LiBi4Sb3O14 (C2/c)

LiBi4Sb3O14 was built from LiBi4Nb3O14 (C2/c) by replacing Nb by Sb.

Structure relaxed by r2SCAN in our DFT code. Also run on that structure: the hybrid HSE06 (VASP). Relaxed separately: PBEsol (our DFT code).

Computing times, on virtual CPUs of a shared AMD EPYC server
Method | k-points | One run
r2SCAN (our DFT code) | 3×3×2 | 95 s on 2 CPUs
PBEsol (our DFT code) | 3×3×2 | 48 s on 2 CPUs
r2SCAN+D3(BJ) (our DFT code) | 3×3×2 | 43 s on 2 CPUs
HSE06 (VASP) | 2×2×1 | not given
CAM-B3LYP (our DFT code) | 2×2×1 | 76 s on 2 CPUs
One run is the wall time to compute the 44-atom cell from scratch, at fixed geometry with those k-points, plus any analysis of its bands, orbitals and charges, which differs between methods.

Spin-orbit coupling is left out of the properties listed below, though the crystal holds Bi and Sb.

data_LiBi4Sb3O14
_symmetry_space_group_name_H-M 'C2/c'
_symmetry_Int_Tables_number 15
_cell_length_a 13.017
_cell_length_b 7.564
_cell_length_c 12.258
_cell_angle_alpha 90
_cell_angle_beta 101.38
_cell_angle_gamma 90
loop_
_atom_site_label
_atom_site_fract_x
_atom_site_fract_y
_atom_site_fract_z
Li1 0 0.4491 0.25
O1 0.4934 0.364 0.087
O2 0.0208 0.3996 0.4139
O3 0.2097 0.0686 0.0866
O4 0.2924 0.1489 0.4084
O5 0.108 0.0484 0.2735
O6 0.3954 0.1631 0.2227
O7 0.1997 0.3595 0.2182
Sb1 0.2503 0.109 0.2451
Sb2 0 0.1413 0.75
Bi1 0.1174 0.3863 0.0088
Bi2 0.117 0.1345 0.4758

At 0 K, r2SCAN finds no imaginary vibration at the zone centre.

Property | r2SCAN | HSE06 | PBEsol
Band gap (eV) | 2.86 | 3.57 | 2.25
Formation energy (eV/atom) | −1.549 | n/a | −1.480
Volume per atom (Å³) | 13.45 | n/a | 13.43
Mean static permittivity | 30.2 | n/a | 29.6
Bulk modulus (GPa) | n/a | n/a | 133
Harmonic-mean electron mass (m_e) | 0.610 | n/a | 0.692

In r2SCAN the gap is indirect; the valence edge is mainly O p. CAM-B3LYP typically makes a semiconductor's gap 2.5 eV too wide. The hybrid CAM-B3LYP in our DFT code disagrees on the band gap, giving 6.52 eV.